Relaxed structures: Mg6VZnO8

One point defect at a time was put into Mg6VZnO8: O vacancy (next to 5 Mg and 1 Zn); O vacancy (next to 5 Mg and 1 V); Mg vacancy (site 3 of 3). The perfect cell has 32 atoms. Its lattice was held, and the atoms relaxed.

Mg6VZnO8 (P4/mmm), spin-polarized, relaxed in HSE06:
{"group": "P4/mmm", "cell": {"a": 4.236, "c": 8.442}, "sites": [["Mg", "1a", 0, 0, 0], ["Mg", "1c", 0.5, 0.5, 0], ["Mg", "4i", 0, 0.5, 0.2493], ["O", "2e", 0, 0.5, 0.5], ["O", "2f", 0, 0.5, 0], ["O", "2g", 0, 0, 0.2474], ["O", "2h", 0.5, 0.5, 0.2458], ["V", "1d", 0.5, 0.5, 0.5], ["Zn", "1b", 0, 0, 0.5]]}

Mg6VZnO8 (P4/mmm), spin-polarized, relaxed in r2SCAN+D3(BJ)-ATM:
{"group": "P4/mmm", "cell": {"a": 4.225, "c": 8.422}, "sites": [["Mg", "1a", 0, 0, 0], ["Mg", "1c", 0.5, 0.5, 0], ["Mg", "4i", 0, 0.5, 0.2496], ["O", "2e", 0, 0.5, 0.5], ["O", "2f", 0, 0.5, 0], ["O", "2g", 0, 0, 0.2475], ["O", "2h", 0.5, 0.5, 0.2457], ["V", "1d", 0.5, 0.5, 0.5], ["Zn", "1b", 0, 0, 0.5]]}

A neutral O vacancy (next to 5 Mg and 1 Zn) in Mg6VZnO8 (P4/mmm), 32-atom cell, spin-polarized, relaxed in HSE06:
{"group": "I4mm", "cell": {"a": 5.991, "c": 16.884}, "sites": [["Mg", "2a", 0, 0, 0.4996], ["Mg", "2a", 0, 0, 0.9968], ["Mg", "4b", 0, 0.5, 0.0007], ["Mg", "8c", 0.2429, 0.2429, 0.6258], ["Mg", "8c", 0.2461, 0.2461, 0.3747], ["O", "2a", 0, 0, 0.3798], ["O", "2a", 0, 0, 0.6228], ["O", "2a", 0, 0, 0.8776], ["O", "4b", 0, 0.5, 0.1237], ["O", "4b", 0, 0.5, 0.3782], ["O", "8c", 0.2469, 0.2469, 0.7508], ["O", "8c", 0.2481, 0.2481, 0.0022], ["V", "4b", 0, 0.5, 0.251], ["Zn", "2a", 0, 0, 0.2243], ["Zn", "2a", 0, 0, 0.7541]]}

A neutral O vacancy (next to 5 Mg and 1 Zn) in Mg6VZnO8 (P4/mmm), 32-atom cell, spin-polarized, relaxed in PBEsol:
{"group": "I4mm", "cell": {"a": 5.992, "c": 16.914}, "sites": [["Mg", "2a", 0, 0, 0.4997], ["Mg", "2a", 0, 0, 0.997], ["Mg", "4b", 0, 0.5, 0.0006], ["Mg", "8c", 0.2429, 0.2429, 0.6265], ["Mg", "8c", 0.246, 0.246, 0.3742], ["O", "2a", 0, 0, 0.3799], ["O", "2a", 0, 0, 0.6227], ["O", "2a", 0, 0, 0.8778], ["O", "4b", 0, 0.5, 0.1246], ["O", "4b", 0, 0.5, 0.3772], ["O", "8c", 0.246, 0.246, 0.751], ["O", "8c", 0.248, 0.248, 0.0024], ["V", "4b", 0, 0.5, 0.2508], ["Zn", "2a", 0, 0, 0.222], ["Zn", "2a", 0, 0, 0.7545]]}

A neutral O vacancy (next to 5 Mg and 1 Zn) in Mg6VZnO8 (P4/mmm), 32-atom cell, spin-polarized, relaxed in r2SCAN:
{"group": "I4mm", "cell": {"a": 5.994, "c": 16.893}, "sites": [["Mg", "2a", 0, 0, 0.4998], ["Mg", "2a", 0, 0, 0.9966], ["Mg", "4b", 0, 0.5, 0.0007], ["Mg", "8c", 0.2426, 0.2426, 0.6261], ["Mg", "8c", 0.2458, 0.2458, 0.3745], ["O", "2a", 0, 0, 0.3803], ["O", "2a", 0, 0, 0.6228], ["O", "2a", 0, 0, 0.8776], ["O", "4b", 0, 0.5, 0.1237], ["O", "4b", 0, 0.5, 0.3783], ["O", "8c", 0.2466, 0.2466, 0.7509], ["O", "8c", 0.2479, 0.2479, 0.0024], ["V", "4b", 0, 0.5, 0.2511], ["Zn", "2a", 0, 0, 0.2214], ["Zn", "2a", 0, 0, 0.7544]]}

A neutral O vacancy (next to 5 Mg and 1 Zn) in Mg6VZnO8 (P4/mmm), 32-atom cell, spin-polarized, relaxed in r2SCAN+D3(BJ)-ATM:
{"group": "I4mm", "cell": {"a": 5.976, "c": 16.843}, "sites": [["Mg", "2a", 0, 0, 0.4998], ["Mg", "2a", 0, 0, 0.9968], ["Mg", "4b", 0, 0.5, 0.0007], ["Mg", "8c", 0.2429, 0.2429, 0.6261], ["Mg", "8c", 0.2459, 0.2459, 0.3746], ["O", "2a", 0, 0, 0.3801], ["O", "2a", 0, 0, 0.6229], ["O", "2a", 0, 0, 0.8776], ["O", "4b", 0, 0.5, 0.1237], ["O", "4b", 0, 0.5, 0.3783], ["O", "8c", 0.2468, 0.2468, 0.7509], ["O", "8c", 0.2479, 0.2479, 0.0024], ["V", "4b", 0, 0.5, 0.2511], ["Zn", "2a", 0, 0, 0.2216], ["Zn", "2a", 0, 0, 0.7542]]}

A neutral O vacancy (next to 5 Mg and 1 V) in Mg6VZnO8 (P4/mmm), 32-atom cell, spin-polarized, relaxed in HSE06:
{"group": "I4mm", "cell": {"a": 5.991, "c": 16.884}, "sites": [["Mg", "2a", 0, 0, 0.4995], ["Mg", "2a", 0, 0, 0.9988], ["Mg", "4b", 0, 0.5, 0.0002], ["Mg", "8c", 0.2482, 0.2482, 0.6252], ["Mg", "8c", 0.2492, 0.2492, 0.3751], ["O", "2a", 0, 0, 0.3755], ["O", "2a", 0, 0, 0.6231], ["O", "2a", 0, 0, 0.8772], ["O", "4b", 0, 0.5, 0.1238], ["O", "4b", 0, 0.5, 0.3767], ["O", "8c", 0.2497, 0.2497, 0.5001], ["O", "8c", 0.2498, 0.2498, 0.751], ["V", "2a", 0, 0, 0.244], ["V", "2a", 0, 0, 0.7504], ["Zn", "4b", 0, 0.5, 0.2503]]}

A neutral O vacancy (next to 5 Mg and 1 V) in Mg6VZnO8 (P4/mmm), 32-atom cell, spin-polarized, relaxed in PBEsol:
{"group": "I4mm", "cell": {"a": 5.992, "c": 16.914}, "sites": [["Mg", "2a", 0, 0, 0.4996], ["Mg", "2a", 0, 0, 0.9985], ["Mg", "4b", 0, 0.5, 0.0003], ["Mg", "8c", 0.2488, 0.2488, 0.6259], ["Mg", "8c", 0.2491, 0.2491, 0.3746], ["O", "2a", 0, 0, 0.3747], ["O", "2a", 0, 0, 0.6239], ["O", "2a", 0, 0, 0.8761], ["O", "4b", 0, 0.5, 0.124], ["O", "4b", 0, 0.5, 0.3766], ["O", "8c", 0.2499, 0.2499, 0.5002], ["O", "8c", 0.2499, 0.2499, 0.2513], ["V", "2a", 0, 0, 0.2429], ["V", "2a", 0, 0, 0.75], ["Zn", "4b", 0, 0.5, 0.2503]]}

A neutral O vacancy (next to 5 Mg and 1 V) in Mg6VZnO8 (P4/mmm), 32-atom cell, spin-polarized, relaxed in r2SCAN:
{"group": "I4mm", "cell": {"a": 5.994, "c": 16.893}, "sites": [["Mg", "2a", 0, 0, 0.4995], ["Mg", "2a", 0, 0, 0.9987], ["Mg", "4b", 0, 0.5, 0.0003], ["Mg", "8c", 0.2482, 0.2482, 0.6254], ["Mg", "8c", 0.2491, 0.2491, 0.3749], ["O", "2a", 0, 0, 0.3754], ["O", "2a", 0, 0, 0.6231], ["O", "2a", 0, 0, 0.8771], ["O", "4b", 0, 0.5, 0.1239], ["O", "4b", 0, 0.5, 0.3767], ["O", "8c", 0.2498, 0.2498, 0.5002], ["O", "8c", 0.25, 0.25, 0.7511], ["V", "2a", 0, 0, 0.2425], ["V", "2a", 0, 0, 0.7503], ["Zn", "4b", 0, 0.5, 0.2504]]}

A neutral O vacancy (next to 5 Mg and 1 V) in Mg6VZnO8 (P4/mmm), 32-atom cell, spin-polarized, relaxed in r2SCAN+D3(BJ)-ATM:
{"group": "I4mm", "cell": {"a": 5.976, "c": 16.843}, "sites": [["Mg", "2a", 0, 0, 0.4995], ["Mg", "2a", 0, 0, 0.9989], ["Mg", "4b", 0, 0.5, 0.0003], ["Mg", "8c", 0.2484, 0.2484, 0.6254], ["Mg", "8c", 0.2491, 0.2491, 0.375], ["O", "2a", 0, 0, 0.3754], ["O", "2a", 0, 0, 0.623], ["O", "2a", 0, 0, 0.8772], ["O", "4b", 0, 0.5, 0.1239], ["O", "4b", 0, 0.5, 0.3768], ["O", "8c", 0.2499, 0.2499, 0.5002], ["O", "8c", 0.25, 0.25, 0.2511], ["V", "2a", 0, 0, 0.2423], ["V", "2a", 0, 0, 0.7503], ["Zn", "4b", 0, 0.5, 0.2504]]}

A neutral Mg vacancy (site 3 of 3) in Mg6VZnO8 (P4/mmm), 32-atom cell, spin-polarized, relaxed in HSE06:
31
Lattice="-4.2364 4.2364 0 -4.2364 -4.2364 0 4.2364 0 8.4421" pbc="T T T"
O -6.355 0 0.013
O -2.118 0 0.013
Mg -4.236 -4.186 0.061
Mg -6.279 -2.118 0.097
Mg -2.194 -2.118 0.097
Mg -4.236 -0.051 0.061
O 0 -0.127 2.102
Mg -6.355 0 2.101
Mg -2.118 0 2.101
O -4.236 0.127 2.102
Mg -4.236 2.118 2.081
O -2.039 -2.118 2.244
O -2.198 2.118 2.244
Zn -4.236 -0.032 4.113
Zn 0 0.032 4.113
V -2.184 -2.118 4.157
O -6.355 0 4.214
O -2.118 0 4.214
V -2.053 2.118 4.157
O 0 -2.118 4.256
O 0 2.118 4.335
O -2.119 -2.118 6.203
O -2.118 2.118 6.203
Mg 0 -2.118 6.31
O -4.236 -0.012 6.334
Mg -2.118 0 6.345
O 0 0.012 6.334
Mg 2.118 0 6.345
Mg 0 2.118 6.403
O 0 -2.118 8.295
O 0 2.118 8.429

A neutral Mg vacancy (site 3 of 3) in Mg6VZnO8 (P4/mmm), 32-atom cell, spin-polarized, relaxed in PBEsol:
31
Lattice="-4.2371 4.2371 0 -4.2371 -4.2371 0 4.2371 0 8.457" pbc="T T T"
O -6.356 0 0.012
O -2.119 0 0.012
Mg -4.237 -4.186 0.065
Mg -6.284 -2.119 0.098
Mg -2.19 -2.119 0.098
Mg -4.237 -0.051 0.065
O 0 -0.117 2.114
Mg -6.356 0 2.109
Mg -2.119 0 2.109
O -4.237 0.117 2.114
Mg -4.237 2.119 2.108
O -2.043 -2.119 2.242
O -2.194 2.119 2.242
Zn -4.237 -0.018 4.119
Zn 0 0.018 4.119
V -2.209 -2.119 4.174
O -2.119 0 4.228
O 2.119 0 4.228
V -2.028 2.119 4.174
O 0 -2.119 4.254
O 0 2.119 4.305
O -2.125 -2.119 6.229
O -2.112 2.119 6.229
Mg 0 -2.119 6.305
O -4.237 -0.015 6.326
O 0 0.015 6.326
Mg -2.119 0 6.36
Mg 2.119 0 6.36
Mg 0 2.119 6.406
O 0 -2.119 8.303
O 0 2.119 8.447

A neutral Mg vacancy (site 3 of 3) in Mg6VZnO8 (P4/mmm), 32-atom cell, spin-polarized, relaxed in r2SCAN:
31
Lattice="-4.2382 4.2382 0 -4.2382 -4.2382 0 4.2382 0 8.4464" pbc="T T T"
O -6.357 0 0.013
O -2.119 0 0.013
Mg -4.238 -4.186 0.063
Mg -6.284 -2.119 0.088
Mg -2.192 -2.119 0.088
Mg -4.238 -0.053 0.063
O 0 -0.125 2.106
Mg -6.357 0 2.105
Mg -2.119 0 2.105
O -4.238 0.125 2.106
Mg -4.238 2.119 2.085
O -2.042 -2.119 2.239
O -2.197 2.119 2.239
Zn -4.238 -0.033 4.117
Zn 0 0.033 4.117
V -2.186 -2.119 4.156
O -6.357 0 4.218
O -2.119 0 4.218
V -2.053 2.119 4.156
O 0 -2.119 4.255
O 0 2.119 4.335
O -2.12 -2.119 6.218
O -2.118 2.119 6.218
Mg 0 -2.119 6.311
O -4.238 -0.012 6.335
Mg -2.119 0 6.344
O 0 0.012 6.335
Mg 2.119 0 6.344
Mg 0 2.119 6.407
O 0 -2.119 8.301
O 0 2.119 8.437

A neutral Mg vacancy (site 3 of 3) in Mg6VZnO8 (P4/mmm), 32-atom cell, spin-polarized, relaxed in r2SCAN+D3(BJ)-ATM:
31
Lattice="-4.2255 4.2255 0 -4.2255 -4.2255 0 4.2255 0 8.4217" pbc="T T T"
O -6.338 0 0.012
O -2.113 0 0.012
Mg -4.225 -4.172 0.062
Mg -6.266 -2.113 0.086
Mg -2.185 -2.113 0.086
Mg -4.225 -0.053 0.062
O 0 -0.122 2.1
Mg -6.338 0 2.097
Mg -2.113 0 2.097
O -4.225 0.122 2.1
Mg -4.225 2.113 2.077
O -2.038 -2.113 2.229
O -2.188 2.113 2.229
V -2.178 -2.113 4.144
Zn -4.225 -0.034 4.106
Zn 0 0.034 4.106
V -2.047 2.113 4.144
O 0 -2.113 4.243
O -6.338 0 4.206
O -2.113 0 4.206
O 0 2.113 4.322
O -2.114 -2.113 6.204
O -2.112 2.113 6.204
Mg 0 -2.113 6.294
O -4.225 -0.011 6.317
Mg -2.113 0 6.327
O 0 0.011 6.317
Mg 2.113 0 6.327
Mg 0 2.113 6.388
O 0 -2.113 8.28
O 0 2.113 8.413
